Relaxed structures: CaV2O5

In CaV2O5, one Ca atom in 4 was replaced by Ba, Lu or Hf. All runs used one cell of 32 atoms, in which the atoms and the lattice relaxed.

CaV2O5 (P21/m), spin-polarized, relaxed in r2SCAN+D3(BJ):
{"group": "P2_1/m", "cell": {"a": 4.862, "b": 3.565, "c": 11.27, "beta": 90.01}, "sites": [["Ca", "2e", 0.1557, 0.75, 0.75], ["O", "2e", 0.0489, 0.75, 0.1221], ["O", "2e", 0.049, 0.75, 0.3779], ["O", "2e", 0.4624, 0.25, 0.75], ["O", "2e", 0.4693, 0.75, 0.5747], ["O", "2e", 0.4694, 0.75, 0.9253], ["V", "2e", 0.3825, 0.75, 0.0959], ["V", "2e", 0.3826, 0.75, 0.4041]]}

CaV2O5 (started in P21/m), spin-polarized, relaxed in LC-ωPBE:
{"group": "Pmmn", "origin": 2, "cell": {"a": 3.577, "b": 11.275, "c": 4.966}, "sites": [["Ca", "2a", 0.25, 0.25, 0.1522], ["O", "2b", 0.25, 0.75, 0.5521], ["O", "4e", 0.25, 0.0744, 0.4653], ["O", "4e", 0.25, 0.624, 0.0722], ["V", "4e", 0.25, 0.5968, 0.3923]]}

Ba substituting for Ca in CaV2O5 (P21/m), 1 in 4, spin-polarized, relaxed in r2SCAN:
{"group": "Amm2", "cell": {"a": 11.271, "b": 7.316, "c": 9.918}, "sites": [["Ba", "2b", 0.5, 0, 0.2053], ["Ca", "2b", 0.5, 0, 0.668], ["Ca", "4d", 0, 0.248, 0.8262], ["O", "2a", 0, 0, 0.4716], ["O", "2a", 0, 0, 0.9737], ["O", "4c", 0.1257, 0, 0.2223], ["O", "4c", 0.126, 0, 0.7149], ["O", "4c", 0.321, 0, 0.4962], ["O", "4c", 0.3212, 0, 0.0222], ["O", "4e", 0.5, 0.2409, 0.5161], ["O", "8f", 0.1733, 0.2474, 0.9891], ["O", "8f", 0.3635, 0.2153, 0.7821], ["V", "4c", 0.1511, 0, 0.0585], ["V", "4c", 0.1527, 0, 0.5517], ["V", "8f", 0.3429, 0.242, 0.9451]]}

Ba substituting for Ca in CaV2O5 (P21/m), 1 in 4, spin-polarized, relaxed in PBEsol (doubtful: it relaxed to a cell whose proportions differ from the given one's by over 8%):
{"group": "Amm2", "cell": {"a": 11.236, "b": 7.276, "c": 9.813}, "sites": [["Ba", "2b", 0.5, 0, 0.2051], ["Ca", "2b", 0.5, 0, 0.6713], ["Ca", "4d", 0, 0.2479, 0.8245], ["O", "2a", 0, 0, 0.4729], ["O", "2a", 0, 0, 0.9745], ["O", "4c", 0.1251, 0, 0.224], ["O", "4c", 0.1257, 0, 0.7169], ["O", "4c", 0.3197, 0, 0.4935], ["O", "4c", 0.3208, 0, 0.0205], ["O", "4e", 0.5, 0.2402, 0.5153], ["O", "8f", 0.1744, 0.2476, 0.9911], ["O", "8f", 0.3643, 0.2158, 0.7802], ["V", "4c", 0.1507, 0, 0.058], ["V", "4c", 0.152, 0, 0.5512], ["V", "8f", 0.344, 0.2427, 0.9458]]}

Ba substituting for Ca in CaV2O5 (P21/m), 1 in 4, spin-polarized, relaxed in r2SCAN+D3(BJ):
32
Lattice="-3.6552 0.0001 -4.8642 3.6552 0.0001 -4.8642 0 -11.2431 0.0004" pbc="T T T"
O -0.062 -5.621 -7.407
O 0.019 -9.297 -7.208
O -1.828 -7.631 -7.232
O -1.828 -3.612 -7.233
O 0.019 -1.946 -7.208
O -1.828 0 -7.062
O 1.828 0 -7.083
V 0.061 -7.399 -6.736
V 0.061 -3.844 -6.736
Ca 0.016 0 -5.623
O 0.258 -7.185 -5.117
O 3.397 -7.185 -5.117
O 0.258 -4.058 -5.117
O 3.397 -4.058 -5.117
O -1.828 -9.81 -4.655
O -1.828 -1.433 -4.655
O 1.828 -9.812 -4.578
O 1.828 -1.431 -4.579
Ba -1.828 -5.621 -4.435
Ca 1.828 -5.621 -4.037
V -1.828 -9.535 -3.03
V 1.828 -9.517 -2.959
V -1.828 -1.708 -3.03
V 1.828 -1.726 -2.959
O -1.828 -7.629 -2.638
O -1.828 -3.614 -2.638
O 0.062 -5.621 -2.543
O -0.019 -9.297 -2.344
O -0.019 -1.946 -2.344
V -0.061 -7.399 -1.872
V -0.061 -3.844 -1.872
Ca -0.016 0 -0.759

Ba substituting for Ca in CaV2O5 (P21/m), 1 in 4, spin-polarized, relaxed in LC-ωPBE:
{"group": "Amm2", "cell": {"a": 11.236, "b": 7.316, "c": 10.017}, "sites": [["Ba", "2a", 0, 0, 0.2043], ["Ca", "2a", 0, 0, 0.6675], ["Ca", "4e", 0.5, 0.2482, 0.8266], ["O", "2b", 0.5, 0, 0.4683], ["O", "2b", 0.5, 0, 0.9706], ["O", "4c", 0.1785, 0, 0.4983], ["O", "4c", 0.1786, 0, 0.0228], ["O", "4c", 0.3741, 0, 0.7081], ["O", "4c", 0.3749, 0, 0.2152], ["O", "4d", 0, 0.2419, 0.52], ["O", "8f", 0.135, 0.2169, 0.7889], ["O", "8f", 0.3267, 0.2474, 0.9879], ["V", "4c", 0.3474, 0, 0.5495], ["V", "4c", 0.3491, 0, 0.0561], ["V", "8f", 0.1567, 0.2422, 0.9472]]}

Ba substituting for Ca in CaV2O5 (P21/m), 1 in 4, spin-polarized, relaxed in HSE06:
{"group": "Amm2", "cell": {"a": 11.257, "b": 7.291, "c": 10.145}, "sites": [["Ba", "2a", 0, 0, 0.2031], ["Ca", "2a", 0, 0, 0.6713], ["Ca", "4e", 0.5, 0.2483, 0.8245], ["O", "2b", 0.5, 0, 0.466], ["O", "2b", 0.5, 0, 0.9683], ["O", "4c", 0.1787, 0, 0.0233], ["O", "4c", 0.179, 0, 0.5009], ["O", "4c", 0.3755, 0, 0.7063], ["O", "4c", 0.3763, 0, 0.2126], ["O", "4d", 0, 0.2406, 0.5225], ["O", "8f", 0.133, 0.2181, 0.7912], ["O", "8f", 0.3264, 0.2475, 0.9864], ["V", "4c", 0.3482, 0, 0.5485], ["V", "4c", 0.3496, 0, 0.0545], ["V", "8f", 0.1559, 0.2429, 0.9486]]}

Lu substituting for Ca in CaV2O5 (P21/m), 1 in 4, spin-polarized, relaxed in r2SCAN:
32
Lattice="-3.546 -0.0001 -4.9009 3.546 -0.0001 -4.9009 0 -11.33 -0.0001" pbc="T T T"
O 0.05 -5.665 -7.591
O -0.007 -9.335 -7.165
O -0.007 -1.995 -7.165
O -1.773 0 -7.161
O 1.773 0 -7.154
V -0.034 -7.405 -6.786
V -0.034 -3.925 -6.786
Ca -0.004 0 -5.654
O -0.17 -7.032 -5.138
O -0.169 -4.298 -5.138
O -1.773 -9.896 -4.612
O 1.773 -9.894 -4.646
O -1.773 -1.434 -4.612
O 1.773 -1.437 -4.646
Ca 1.773 -5.665 -4.187
Lu -1.773 -5.665 -4.111
V -1.773 -9.579 -2.996
V 1.773 -9.587 -3.024
V -1.773 -1.751 -2.996
V 1.773 -1.744 -3.024
O 1.773 -7.641 -2.701
O -0.05 -5.665 -2.69
O 1.773 -3.689 -2.701
O -1.773 -7.624 -2.605
O -1.773 -3.706 -2.606
O 0.007 -9.335 -2.264
O 0.007 -1.995 -2.264
V 0.034 -7.405 -1.885
V 0.034 -3.925 -1.885
Ca 0.004 0 -0.753
O 0.17 -7.032 -0.238
O 0.169 -4.298 -0.238

Lu substituting for Ca in CaV2O5 (P21/m), 1 in 4, spin-polarized, relaxed in PBEsol (doubtful: it relaxed to a cell whose proportions differ from the given one's by over 8%):
32
Lattice="-3.5292 -0.0001 -4.8625 3.5292 -0.0001 -4.8625 0 -11.2821 -0.0001" pbc="T T T"
O 0.052 -5.641 -7.517
O -0.005 -9.286 -7.124
O -0.005 -1.997 -7.123
O -1.765 0 -7.116
O 1.765 -0.001 -7.115
V -0.031 -7.372 -6.732
V -0.031 -3.91 -6.732
Ca -0.003 0 -5.601
O -3.362 -6.999 -5.083
O -0.168 -6.999 -5.083
O -3.361 -4.283 -5.083
O -0.168 -4.283 -5.083
O -1.765 -9.859 -4.596
O 1.765 -9.86 -4.626
O -1.765 -1.423 -4.596
O 1.765 -1.421 -4.625
Lu -1.765 -5.641 -4.088
Ca 1.765 -5.64 -4.15
V 1.765 -9.551 -2.997
V -1.765 -9.544 -2.972
V -1.765 -1.739 -2.972
V 1.765 -1.731 -2.996
O 1.765 -7.611 -2.665
O -0.052 -5.641 -2.654
O 1.765 -3.671 -2.665
O -1.765 -7.595 -2.58
O -1.765 -3.688 -2.579
O 0.005 -9.286 -2.261
O 0.005 -1.996 -2.261
V 0.031 -7.372 -1.869
V 0.031 -3.91 -1.869
Ca 0.003 0 -0.738

Lu substituting for Ca in CaV2O5 (P21/m), 1 in 4, spin-polarized, relaxed in r2SCAN+D3(BJ):
32
Lattice="-3.54 -0.0003 -4.8464 3.54 -0.0003 -4.8464 0 -11.2823 -0.0005" pbc="T T T"
O 0.047 -5.642 -7.472
O -0.007 -9.301 -7.102
O -0.007 -1.983 -7.101
O -1.77 0 -7.113
O 1.77 -0.001 -7.107
V -0.035 -7.382 -6.69
V -0.035 -3.901 -6.689
Ca -0.005 0 -5.606
O -3.372 -7.017 -5.041
O -0.168 -7.017 -5.041
O -3.372 -4.267 -5.04
O -0.168 -4.267 -5.04
O -1.77 -9.837 -4.603
O 1.77 -9.836 -4.638
O -1.77 -1.445 -4.603
O 1.77 -1.445 -4.637
Ca 1.77 -5.64 -4.129
Lu -1.77 -5.642 -4.042
V -1.77 -9.532 -2.985
V 1.77 -9.54 -3.014
V -1.77 -1.751 -2.984
V 1.77 -1.742 -3.013
O 1.77 -7.605 -2.661
O 1.77 -3.677 -2.66
O -1.77 -7.589 -2.558
O -0.047 -5.641 -2.626
O -1.77 -3.694 -2.556
O 0.007 -9.3 -2.255
O 0.007 -1.983 -2.254
V 0.035 -7.382 -1.843
V 0.035 -3.901 -1.843
Ca 0.005 0 -0.76

Hf substituting for Ca in CaV2O5 (P21/m), 1 in 4, spin-polarized, relaxed in r2SCAN:
32
Lattice="-3.5408 -0.0014 -4.8409 3.5408 -0.0014 -4.8409 0 -11.3262 -0.0054" pbc="T T T"
O 0.14 -5.667 -7.514
O -1.77 -11.326 -7.119
O 1.77 -11.327 -7.081
O -0.024 -9.328 -7.081
O -0.025 -2 -7.075
V -0.058 -7.406 -6.694
V -0.06 -3.925 -6.694
Ca -0.016 0 -5.592
O -3.192 -6.98 -5.026
O -0.349 -6.98 -5.026
O -3.192 -4.358 -5.025
O -0.349 -4.358 -5.025
O -1.77 -9.881 -4.568
O 1.77 -9.874 -4.644
O 1.77 -1.451 -4.639
O -1.77 -1.445 -4.561
Ca 1.77 -5.663 -4.151
Hf -1.77 -5.667 -4.072
V -1.77 -9.564 -2.952
V 1.77 -9.571 -3.021
V 1.77 -1.754 -3.016
V -1.77 -1.762 -2.945
O 1.77 -7.607 -2.742
O -0.14 -5.666 -2.673
O 1.77 -3.719 -2.746
O -1.77 -7.624 -2.513
O -1.77 -3.702 -2.506
O 0.024 -9.326 -2.24
O 0.025 -1.999 -2.234
V 0.058 -7.404 -1.853
V 0.06 -3.924 -1.853
Ca 0.016 0.001 -0.751

Hf substituting for Ca in CaV2O5 (P21/m), 1 in 4, spin-polarized, relaxed in PBEsol (doubtful: it relaxed to a cell whose proportions differ from the given one's by over 8%):
32
Lattice="-3.498 -0.0031 -4.8207 3.498 -0.0031 -4.8207 0 -11.3423 -0.0093" pbc="T T T"
O 0.152 -5.682 -7.489
O -1.749 -11.343 -7.085
O 1.749 -11.343 -7.061
O -0.018 -9.33 -7.04
O -0.018 -2.017 -7.027
V -0.047 -7.414 -6.684
V -0.046 -3.94 -6.688
Ca -0.011 -0.003 -5.533
O -3.173 -6.984 -5.022
O -0.325 -6.984 -5.022
O -3.177 -4.376 -5.021
O -0.321 -4.376 -5.021
O -1.749 -9.911 -4.554
O 1.749 -9.911 -4.614
O 1.749 -1.432 -4.603
O -1.749 -1.428 -4.543
Hf -1.749 -5.674 -4.096
Ca 1.749 -5.672 -4.142
V 1.749 -9.597 -2.984
V 1.749 -1.744 -2.971
V -1.749 -9.592 -2.929
V -1.749 -1.749 -2.917
O 1.749 -7.622 -2.732
O -0.152 -5.679 -2.669
O 1.749 -3.721 -2.732
O -1.749 -7.644 -2.537
O -1.749 -3.703 -2.544
O 0.018 -9.327 -2.22
O 0.018 -2.014 -2.207
V 0.047 -7.411 -1.864
V 0.046 -3.937 -1.867
Ca 0.011 0 -0.712

Hf substituting for Ca in CaV2O5 (P21/m), 1 in 4, spin-polarized, relaxed in r2SCAN+D3(BJ):
32
Lattice="-3.5387 -0.0003 -4.7847 3.5387 -0.0003 -4.7847 0 -11.268 -0.0028" pbc="T T T"
O 0.131 -5.635 -7.383
O -1.769 0.001 -7.068
O -0.024 -9.283 -7.019
O -0.025 -1.984 -7.014
O 1.769 0 -7.031
V -0.063 -7.376 -6.59
V -0.064 -3.894 -6.589
Ca -0.017 -0.001 -5.546
O -3.192 -6.953 -4.921
O -0.347 -6.953 -4.921
O -3.192 -4.318 -4.92
O -0.347 -4.318 -4.92
O -1.769 -9.814 -4.557
O 1.769 -9.798 -4.639
O -1.769 -1.456 -4.553
O 1.769 -1.467 -4.635
Ca 1.769 -5.632 -4.098
Hf -1.769 -5.636 -3.98
V 1.769 -9.513 -3.013
V 1.769 -1.754 -3.009
V -1.769 -9.505 -2.939
V -1.769 -1.763 -2.935
O 1.769 -7.565 -2.697
O 1.769 -3.703 -2.699
O -0.131 -5.635 -2.598
O -1.769 -7.576 -2.455
O -1.769 -3.692 -2.449
O 0.024 -9.283 -2.234
O 0.025 -1.984 -2.229
V 0.063 -7.375 -1.805
V 0.064 -3.893 -1.804
Ca 0.017 -0.001 -0.761
